Relaxed structures: Zr6AgGa

In Zr6AgGa, a fraction x of the Ga atoms was replaced by Zn. Every composition used one cell of 16 atoms with 2 of these sites, and the atoms and the lattice relaxed.

Zr6AgGa (Pm-3), relaxed in PBEsol (VASP):
{"group": "Pm-3", "cell": {"a": 5.449}, "sites": [["Ag", "1a", 0, 0, 0], ["Ga", "1b", 0.5, 0.5, 0.5], ["Zr", "6f", 0, 0.5, 0.2504]]}

Zr6AgGa (Pm-3), relaxed in BEEF-vdW (VASP):
{"group": "Pm-3", "cell": {"a": 5.539}, "sites": [["Ag", "1a", 0, 0, 0], ["Ga", "1b", 0.5, 0.5, 0.5], ["Zr", "6f", 0, 0.5, 0.2509]]}

Zr12Ag2ZnGa (Fm-3), relaxed in PBEsol (VASP):
{"group": "Fm-3", "cell": {"a": 10.899}, "sites": [["Ag", "8c", 0.25, 0.25, 0.25], ["Ga", "4a", 0, 0, 0], ["Zn", "4b", 0, 0, 0.5], ["Zr", "48h", 0, 0.2498, 0.1246]]}

Zr12Ag2ZnGa (Fm-3), relaxed in BEEF-vdW (VASP):
{"group": "Fm-3", "cell": {"a": 11.083}, "sites": [["Ag", "8c", 0.25, 0.25, 0.25], ["Ga", "4a", 0, 0, 0], ["Zn", "4b", 0, 0, 0.5], ["Zr", "48h", 0, 0.2496, 0.1244]]}

Zr6AgZn (Pm-3), relaxed in PBEsol (VASP):
{"group": "Pm-3", "cell": {"a": 5.449}, "sites": [["Ag", "1a", 0, 0, 0], ["Zn", "1b", 0.5, 0.5, 0.5], ["Zr", "6f", 0, 0.5, 0.2511]]}

Zr6AgZn (Pm-3), relaxed in BEEF-vdW (VASP):
{"group": "Pm-3", "cell": {"a": 5.544}, "sites": [["Ag", "1a", 0, 0, 0], ["Zn", "1b", 0.5, 0.5, 0.5], ["Zr", "6f", 0, 0.5, 0.2514]]}
